Relaxed structures: Pt2GeSi

Films of Pt2GeSi with (100) faces were cut to different thicknesses. Each has the bulk's composition, and bare surfaces. Indices refer to the conventional cell of the ordered crystal (Pmma). On the tetragonal axes of the simpler crystal in which Si and Ge aren't told apart, (100) is of the type {110}. The in-plane lattice was held at the bulk's, and all atoms relaxed.

The (100) surface of Pt2GeSi (Pmma), 7.4 Å film, relaxed in PBEsol (VASP):
12
Lattice="4.905 0 0 0 5.0035 0 0 0 17.904" pbc="T T F"
Ge 0 1.627 6.362
Pt 0 4.083 6.451
Pt 2.453 0.911 6.612
Si 2.453 3.371 6.577
Pt 0 0.939 8.952
Si 2.453 1.655 8.952
Ge 0 3.387 8.952
Pt 2.453 4.108 8.952
Pt 2.453 0.911 11.292
Si 2.453 3.371 11.327
Ge 0 1.627 11.542
Pt 0 4.083 11.453

The (100) surface of Pt2GeSi (Pmma), 9.8 Å film, relaxed in PBEsol (VASP):
16
Lattice="4.905 0 0 0 5.0035 0 0 0 20.3559" pbc="T T F"
Ge 0 1.579 6.35
Pt 0 4.047 6.417
Pt 2.453 0.889 6.572
Si 2.453 3.378 6.629
Ge 0 3.35 8.834
Si 2.453 1.633 8.858
Pt 0 0.903 8.993
Pt 2.453 4.071 9.072
Pt 2.453 0.932 11.284
Pt 0 4.1 11.363
Ge 0 1.654 11.521
Si 2.453 3.371 11.498
Si 2.453 1.625 13.727
Pt 2.453 4.114 13.784
Pt 0 0.957 13.939
Ge 0 3.424 14.006
